Relaxed structures: La6Rh2CoAu

In La6Rh2CoAu, one Rh atom in 8 (next to 1 Au and 6 La) was replaced by Pd, Ir or Pt. All runs used one cell of 40 atoms, in which the atoms and the lattice relaxed.

La6Rh2CoAu (R3), relaxed in r2SCAN:
{"group": "R3", "cell": {"a": 7.176, "c": 19.939}, "sites": [["Au", "3a", 0, 0, 0.0939], ["Co", "3a", 0, 0, 0.5945], ["La", "9b", 0.0031, 0.6545, 0], ["La", "9b", 0.0053, 0.3653, 0.1745], ["Rh", "3a", 0, 0, 0.2432], ["Rh", "3a", 0, 0, 0.7489]]}

La6Rh2CoAu (R3), relaxed in PBEsol:
{"group": "R3", "cell": {"a": 7.051, "c": 19.567}, "sites": [["Au", "3a", 0, 0, 0.0961], ["Co", "3a", 0, 0, 0.5961], ["La", "9b", 0.0046, 0.6806, 0.3333], ["La", "9b", 0.0058, 0.3728, 0.1742], ["Rh", "3a", 0, 0, 0.2425], ["Rh", "3a", 0, 0, 0.7472]]}

La6Rh2CoAu (R3), relaxed in HSE06:
{"group": "R3", "cell": {"a": 7.186, "c": 20.02}, "sites": [["Au", "3a", 0, 0, 0.906], ["Co", "3a", 0, 0, 0.4073], ["La", "9b", 0.0001, 0.6525, 0.0002], ["La", "9b", 0.0291, 0.3373, 0.1584], ["Rh", "3a", 0, 0, 0.2509], ["Rh", "3a", 0, 0, 0.7555]]}

Pd substituting for Rh (next to 1 Au and 6 La) in La6Rh2CoAu (R3), 1 in 8, relaxed in r2SCAN:
{"group": "R3", "cell": {"a": 14.351, "c": 19.97}, "sites": [["Au", "3a", 0, 0, 0.9039], ["Au", "9b", 0.002, 0.5012, 0.9047], ["Co", "3a", 0, 0, 0.4053], ["Co", "9b", 0.002, 0.5009, 0.4049], ["La", "9b", 0.002, 0.3189, 0.825], ["La", "9b", 0.0026, 0.6722, 0.0013], ["La", "9b", 0.0032, 0.8141, 0.8284], ["La", "9b", 0.0036, 0.1745, 0.9994], ["La", "9b", 0.0066, 0.1692, 0.665], ["La", "9b", 0.0124, 0.8501, 0.4922], ["La", "9b", 0.1688, 0.1505, 0.1579], ["La", "9b", 0.169, 0.0084, 0.3329], ["Pd", "3a", 0, 0, 0.7599], ["Rh", "3a", 0, 0, 0.2515], ["Rh", "9b", 0.0009, 0.5008, 0.757], ["Rh", "9b", 0.1657, 0.8322, 0.5854]]}

Pd substituting for Rh (next to 1 Au and 6 La) in La6Rh2CoAu (R3), 1 in 8, relaxed in PBEsol:
{"group": "R3", "cell": {"a": 14.099, "c": 19.615}, "sites": [["Au", "3a", 0, 0, 0.9034], ["Au", "9b", 0.0033, 0.5022, 0.9028], ["Co", "3a", 0, 0, 0.404], ["Co", "9b", 0.0026, 0.5008, 0.4034], ["La", "9b", 0.0015, 0.1653, 0.6649], ["La", "9b", 0.0016, 0.3154, 0.8253], ["La", "9b", 0.0037, 0.8119, 0.8285], ["La", "9b", 0.0053, 0.6719, 0.0014], ["La", "9b", 0.0059, 0.1743, 0.9995], ["La", "9b", 0.0153, 0.8527, 0.4925], ["La", "9b", 0.1694, 0.1465, 0.1582], ["La", "9b", 0.1696, 0.4949, 0], ["Pd", "3a", 0, 0, 0.7601], ["Rh", "3a", 0, 0, 0.253], ["Rh", "9b", 0.0005, 0.5013, 0.2535], ["Rh", "9b", 0.0016, 0.5013, 0.7576]]}

Pd substituting for Rh (next to 1 Au and 6 La) in La6Rh2CoAu (R3), 1 in 8, relaxed in HSE06:
{"group": "R3", "cell": {"a": 14.376, "c": 20.047}, "sites": [["Au", "3a", 0, 0, 0.9036], ["Au", "9b", 0.0018, 0.5013, 0.9044], ["Co", "3a", 0, 0, 0.4068], ["Co", "9b", 0.001, 0.5006, 0.4067], ["La", "9b", 0.0014, 0.6719, 0.0016], ["La", "9b", 0.0014, 0.3197, 0.8247], ["La", "9b", 0.002, 0.1738, 0.9998], ["La", "9b", 0.0024, 0.8143, 0.8283], ["La", "9b", 0.0077, 0.171, 0.665], ["La", "9b", 0.012, 0.8494, 0.4919], ["La", "9b", 0.1673, 0.0076, 0.333], ["La", "9b", 0.1681, 0.1513, 0.1574], ["Pd", "3a", 0, 0, 0.7592], ["Rh", "3a", 0, 0, 0.2513], ["Rh", "9b", 0.0004, 0.5004, 0.7557], ["Rh", "9b", 0.1656, 0.8323, 0.5854]]}

Ir substituting for Rh (next to 1 Au and 6 La) in La6Rh2CoAu (R3), 1 in 8, relaxed in r2SCAN:
{"group": "R3", "cell": {"a": 14.364, "c": 19.956}, "sites": [["Au", "3a", 0, 0, 0.9084], ["Au", "9b", 0.1663, 0.8322, 0.2397], ["Co", "3a", 0, 0, 0.4054], ["Co", "9b", 0.1673, 0.335, 0.7391], ["Ir", "3a", 0, 0, 0.7555], ["La", "9b", 0.0006, 0.1749, 0.0004], ["La", "9b", 0.0013, 0.6752, 0], ["La", "9b", 0.0026, 0.321, 0.8255], ["La", "9b", 0.0033, 0.8221, 0.8254], ["La", "9b", 0.0059, 0.1647, 0.6669], ["La", "9b", 0.0142, 0.8493, 0.4918], ["La", "9b", 0.1676, 0.0074, 0.3329], ["La", "9b", 0.1694, 0.1544, 0.1588], ["Rh", "3a", 0, 0, 0.2502], ["Rh", "9b", 0.1668, 0.3336, 0.5839], ["Rh", "9b", 0.1672, 0.8328, 0.0899]]}

Ir substituting for Rh (next to 1 Au and 6 La) in La6Rh2CoAu (R3), 1 in 8, relaxed in PBEsol:
{"group": "R3", "cell": {"a": 14.118, "c": 19.585}, "sites": [["Au", "3a", 0, 0, 0.906], ["Au", "9b", 0.1663, 0.8323, 0.2375], ["Co", "3a", 0, 0, 0.4038], ["Co", "9b", 0.1673, 0.3351, 0.7373], ["Ir", "3a", 0, 0, 0.7573], ["La", "9b", 0.0025, 0.1624, 0.6669], ["La", "9b", 0.0031, 0.3176, 0.8259], ["La", "9b", 0.0034, 0.6624, 0.6666], ["La", "9b", 0.0034, 0.8185, 0.8257], ["La", "9b", 0.0042, 0.1742, 0.0005], ["La", "9b", 0.0177, 0.8531, 0.4922], ["La", "9b", 0.1694, 0.4961, 0.9998], ["La", "9b", 0.1695, 0.1508, 0.1591], ["Rh", "3a", 0, 0, 0.2522], ["Rh", "9b", 0.1669, 0.334, 0.5856], ["Rh", "9b", 0.167, 0.8326, 0.0907]]}

Ir substituting for Rh (next to 1 Au and 6 La) in La6Rh2CoAu (R3), 1 in 8, relaxed in HSE06:
{"group": "R3", "cell": {"a": 14.388, "c": 20.029}, "sites": [["Au", "3a", 0, 0, 0.9082], ["Au", "9b", 0.1665, 0.8322, 0.24], ["Co", "3a", 0, 0, 0.4072], ["Co", "9b", 0.1671, 0.3347, 0.7409], ["Ir", "3a", 0, 0, 0.7546], ["La", "9b", 0.0022, 0.3219, 0.8252], ["La", "9b", 0.003, 0.8229, 0.825], ["La", "9b", 0.0072, 0.1662, 0.6674], ["La", "9b", 0.0085, 0.6669, 0.6668], ["La", "9b", 0.0133, 0.8479, 0.4914], ["La", "9b", 0.1589, 0.4912, 0.6671], ["La", "9b", 0.1662, 0.0072, 0.3331], ["La", "9b", 0.1688, 0.1555, 0.1586], ["Rh", "3a", 0, 0, 0.2499], ["Rh", "9b", 0.1667, 0.3336, 0.5835], ["Rh", "9b", 0.1671, 0.3342, 0.0887]]}

Pt substituting for Rh (next to 1 Au and 6 La) in La6Rh2CoAu (R3), 1 in 8, relaxed in r2SCAN:
{"group": "R3", "cell": {"a": 14.358, "c": 19.979}, "sites": [["Au", "3a", 0, 0, 0.9059], ["Au", "9b", 0.0007, 0.5009, 0.9051], ["Co", "3a", 0, 0, 0.405], ["Co", "9b", 0.0005, 0.5004, 0.4051], ["La", "9b", 0.0019, 0.3196, 0.8253], ["La", "9b", 0.0023, 0.1746, 0.9999], ["La", "9b", 0.003, 0.6735, 0.0009], ["La", "9b", 0.0036, 0.8166, 0.8274], ["La", "9b", 0.0067, 0.1682, 0.6656], ["La", "9b", 0.0135, 0.8503, 0.4921], ["La", "9b", 0.1684, 0.0077, 0.3329], ["La", "9b", 0.1689, 0.1518, 0.1582], ["Pt", "3a", 0, 0, 0.7577], ["Rh", "3a", 0, 0, 0.2511], ["Rh", "9b", 0.1659, 0.832, 0.5851], ["Rh", "9b", 0.1666, 0.8332, 0.0903]]}

Pt substituting for Rh (next to 1 Au and 6 La) in La6Rh2CoAu (R3), 1 in 8, relaxed in PBEsol:
{"group": "R3", "cell": {"a": 14.11, "c": 19.613}, "sites": [["Au", "3a", 0, 0, 0.9048], ["Au", "9b", 0.0014, 0.5016, 0.9031], ["Co", "3a", 0, 0, 0.4035], ["Co", "9b", 0.0006, 0.5001, 0.4035], ["La", "9b", 0.0008, 0.6612, 0.6676], ["La", "9b", 0.0021, 0.3163, 0.8256], ["La", "9b", 0.0022, 0.1649, 0.6656], ["La", "9b", 0.0039, 0.8139, 0.8276], ["La", "9b", 0.0053, 0.1744, 0], ["La", "9b", 0.0167, 0.8534, 0.4923], ["La", "9b", 0.1692, 0.148, 0.1585], ["La", "9b", 0.1693, 0.4954, 0.9997], ["Pt", "3a", 0, 0, 0.759], ["Rh", "3a", 0, 0, 0.2527], ["Rh", "9b", 0.0002, 0.5004, 0.7576], ["Rh", "9b", 0.1659, 0.8323, 0.5865]]}

Pt substituting for Rh (next to 1 Au and 6 La) in La6Rh2CoAu (R3), 1 in 8, relaxed in HSE06:
{"group": "R3", "cell": {"a": 14.383, "c": 20.051}, "sites": [["Au", "3a", 0, 0, 0.9055], ["Au", "9b", 0.0004, 0.5009, 0.9051], ["Co", "3a", 0, 0, 0.4068], ["Co", "9b", 0.1664, 0.833, 0.7403], ["La", "9b", 0.0005, 0.1739, 0.0001], ["La", "9b", 0.0013, 0.3207, 0.825], ["La", "9b", 0.0017, 0.6733, 0.0011], ["La", "9b", 0.0028, 0.817, 0.827], ["La", "9b", 0.008, 0.1699, 0.666], ["La", "9b", 0.0129, 0.8492, 0.4917], ["La", "9b", 0.1668, 0.007, 0.333], ["La", "9b", 0.1682, 0.1528, 0.1578], ["Pt", "3a", 0, 0, 0.7571], ["Rh", "3a", 0, 0, 0.2506], ["Rh", "9b", 0.1657, 0.832, 0.5849], ["Rh", "9b", 0.1667, 0.3337, 0.0889]]}
